Relaxed structures: VRu2Si

Hydrostatic pressure was applied to VRu2Si. The atoms and the lattice relaxed at each pressure.

VRu2Si (Fm-3m), spin-polarized, not the ground state, relaxed in r2SCAN-L (VASP):
{"group": "Fm-3m", "cell": {"a": 5.929}, "sites": [["Ru", "8c", 0.25, 0.25, 0.25], ["Si", "4b", 0, 0, 0.5], ["V", "4a", 0, 0, 0]]}

VRu2Si (Fm-3m), spin-polarized, not the ground state, relaxed in HSE06 (our DFT code):
{"group": "Fm-3m", "cell": {"a": 5.875}, "sites": [["Ru", "8c", 0.25, 0.25, 0.25], ["Si", "4b", 0, 0, 0.5], ["V", "4a", 0, 0, 0]]}

VRu2Si (Fm-3m), spin-polarized, not the ground state, relaxed in vdW-DF-cx (SIESTA):
{"group": "Fm-3m", "cell": {"a": 5.908}, "sites": [["Ru", "8c", 0.25, 0.25, 0.25], ["Si", "4b", 0, 0, 0.5], ["V", "4a", 0, 0, 0]]}

VRu2Si (Fm-3m), at 2.5 GPa, spin-polarized, not the ground state, relaxed in r2SCAN (our DFT code):
{"group": "Fm-3m", "cell": {"a": 5.882}, "sites": [["Ru", "8c", 0.25, 0.25, 0.25], ["Si", "4b", 0, 0, 0.5], ["V", "4a", 0, 0, 0]]}

VRu2Si (Fm-3m), at 2.5 GPa, spin-polarized, not the ground state, relaxed in PBEsol (our DFT code):
{"group": "Fm-3m", "cell": {"a": 5.855}, "sites": [["Ru", "8c", 0.25, 0.25, 0.25], ["Si", "4b", 0, 0, 0.5], ["V", "4a", 0, 0, 0]]}

VRu2Si (Fm-3m), at 2.5 GPa, spin-polarized, not the ground state, relaxed in LDA (VASP):
{"group": "Fm-3m", "cell": {"a": 5.826}, "sites": [["Ru", "8c", 0.25, 0.25, 0.25], ["Si", "4b", 0, 0, 0.5], ["V", "4a", 0, 0, 0]]}

VRu2Si (Fm-3m), at 2.5 GPa, spin-polarized, not the ground state, relaxed in r2SCAN-L (VASP):
{"group": "Fm-3m", "cell": {"a": 5.91}, "sites": [["Ru", "8c", 0.25, 0.25, 0.25], ["Si", "4b", 0, 0, 0.5], ["V", "4a", 0, 0, 0]]}

VRu2Si (Fm-3m), at 2.5 GPa, spin-polarized, not the ground state, relaxed in LAK (VASP):
{"group": "Fm-3m", "cell": {"a": 5.944}, "sites": [["Ru", "8c", 0.25, 0.25, 0.25], ["Si", "4b", 0, 0, 0.5], ["V", "4a", 0, 0, 0]]}

VRu2Si (Fm-3m), at 2.5 GPa, spin-polarized, not the ground state, relaxed in HSE06 (our DFT code):
{"group": "Fm-3m", "cell": {"a": 5.858}, "sites": [["Ru", "8c", 0.25, 0.25, 0.25], ["Si", "4b", 0, 0, 0.5], ["V", "4a", 0, 0, 0]]}

VRu2Si (Fm-3m), at 5 GPa, spin-polarized, not the ground state, relaxed in r2SCAN (our DFT code):
{"group": "Fm-3m", "cell": {"a": 5.865}, "sites": [["Ru", "8c", 0.25, 0.25, 0.25], ["Si", "4b", 0, 0, 0.5], ["V", "4a", 0, 0, 0]]}

VRu2Si (Fm-3m), at 5 GPa, spin-polarized, not the ground state, relaxed in PBEsol (our DFT code):
{"group": "Fm-3m", "cell": {"a": 5.838}, "sites": [["Ru", "8c", 0.25, 0.25, 0.25], ["Si", "4b", 0, 0, 0.5], ["V", "4a", 0, 0, 0]]}

VRu2Si (Fm-3m), at 5 GPa, spin-polarized, not the ground state, relaxed in LDA (VASP):
{"group": "Fm-3m", "cell": {"a": 5.81}, "sites": [["Ru", "8c", 0.25, 0.25, 0.25], ["Si", "4b", 0, 0, 0.5], ["V", "4a", 0, 0, 0]]}

VRu2Si (Fm-3m), at 5 GPa, spin-polarized, not the ground state, relaxed in r2SCAN-L (VASP):
{"group": "Fm-3m", "cell": {"a": 5.891}, "sites": [["Ru", "8c", 0.25, 0.25, 0.25], ["Si", "4b", 0, 0, 0.5], ["V", "4a", 0, 0, 0]]}

VRu2Si (Fm-3m), at 5 GPa, spin-polarized, not the ground state, relaxed in LAK (VASP):
{"group": "Fm-3m", "cell": {"a": 5.925}, "sites": [["Ru", "8c", 0.25, 0.25, 0.25], ["Si", "4b", 0, 0, 0.5], ["V", "4a", 0, 0, 0]]}

VRu2Si (Fm-3m), at 5 GPa, spin-polarized, not the ground state, relaxed in HSE06 (our DFT code):
{"group": "Fm-3m", "cell": {"a": 5.842}, "sites": [["Ru", "8c", 0.25, 0.25, 0.25], ["Si", "4b", 0, 0, 0.5], ["V", "4a", 0, 0, 0]]}

VRu2Si (Fm-3m), at 7.5 GPa, spin-polarized, not the ground state, relaxed in r2SCAN (our DFT code):
{"group": "Fm-3m", "cell": {"a": 5.849}, "sites": [["Ru", "8c", 0.25, 0.25, 0.25], ["Si", "4b", 0, 0, 0.5], ["V", "4a", 0, 0, 0]]}

VRu2Si (Fm-3m), at 7.5 GPa, spin-polarized, not the ground state, relaxed in PBEsol (our DFT code):
{"group": "Fm-3m", "cell": {"a": 5.822}, "sites": [["Ru", "8c", 0.25, 0.25, 0.25], ["Si", "4b", 0, 0, 0.5], ["V", "4a", 0, 0, 0]]}

VRu2Si (Fm-3m), at 7.5 GPa, spin-polarized, not the ground state, relaxed in LDA (VASP):
{"group": "Fm-3m", "cell": {"a": 5.795}, "sites": [["Ru", "8c", 0.25, 0.25, 0.25], ["Si", "4b", 0, 0, 0.5], ["V", "4a", 0, 0, 0]]}

VRu2Si (Fm-3m), at 7.5 GPa, spin-polarized, not the ground state, relaxed in r2SCAN-L (VASP):
{"group": "Fm-3m", "cell": {"a": 5.875}, "sites": [["Ru", "8c", 0.25, 0.25, 0.25], ["Si", "4b", 0, 0, 0.5], ["V", "4a", 0, 0, 0]]}

VRu2Si (Fm-3m), at 7.5 GPa, spin-polarized, not the ground state, relaxed in LAK (VASP):
{"group": "Fm-3m", "cell": {"a": 5.907}, "sites": [["Ru", "8c", 0.25, 0.25, 0.25], ["Si", "4b", 0, 0, 0.5], ["V", "4a", 0, 0, 0]]}

VRu2Si (Fm-3m), at 7.5 GPa, spin-polarized, not the ground state, relaxed in HSE06 (our DFT code):
{"group": "Fm-3m", "cell": {"a": 5.827}, "sites": [["Ru", "8c", 0.25, 0.25, 0.25], ["Si", "4b", 0, 0, 0.5], ["V", "4a", 0, 0, 0]]}

VRu2Si (Fm-3m), at 10 GPa, spin-polarized, not the ground state, relaxed in r2SCAN (our DFT code):
{"group": "Fm-3m", "cell": {"a": 5.834}, "sites": [["Ru", "8c", 0.25, 0.25, 0.25], ["Si", "4b", 0, 0, 0.5], ["V", "4a", 0, 0, 0]]}

VRu2Si (Fm-3m), at 10 GPa, spin-polarized, not the ground state, relaxed in PBEsol (our DFT code):
{"group": "Fm-3m", "cell": {"a": 5.806}, "sites": [["Ru", "8c", 0.25, 0.25, 0.25], ["Si", "4b", 0, 0, 0.5], ["V", "4a", 0, 0, 0]]}

VRu2Si (Fm-3m), at 10 GPa, spin-polarized, not the ground state, relaxed in LDA (VASP):
{"group": "Fm-3m", "cell": {"a": 5.781}, "sites": [["Ru", "8c", 0.25, 0.25, 0.25], ["Si", "4b", 0, 0, 0.5], ["V", "4a", 0, 0, 0]]}

VRu2Si (Fm-3m), at 10 GPa, spin-polarized, not the ground state, relaxed in r2SCAN-L (VASP):
{"group": "Fm-3m", "cell": {"a": 5.859}, "sites": [["Ru", "8c", 0.25, 0.25, 0.25], ["Si", "4b", 0, 0, 0.5], ["V", "4a", 0, 0, 0]]}

VRu2Si (Fm-3m), at 10 GPa, spin-polarized, not the ground state, relaxed in LAK (VASP):
{"group": "Fm-3m", "cell": {"a": 5.889}, "sites": [["Ru", "8c", 0.25, 0.25, 0.25], ["Si", "4b", 0, 0, 0.5], ["V", "4a", 0, 0, 0]]}

VRu2Si (Fm-3m), at 10 GPa, spin-polarized, not the ground state, relaxed in HSE06 (our DFT code):
{"group": "Fm-3m", "cell": {"a": 5.812}, "sites": [["Ru", "8c", 0.25, 0.25, 0.25], ["Si", "4b", 0, 0, 0.5], ["V", "4a", 0, 0, 0]]}

VRu2Si (Fm-3m), at 10 GPa, spin-polarized, not the ground state, relaxed in vdW-DF-cx (SIESTA):
{"group": "Fm-3m", "cell": {"a": 5.838}, "sites": [["Ru", "8c", 0.25, 0.25, 0.25], ["Si", "4b", 0, 0, 0.5], ["V", "4a", 0, 0, 0]]}
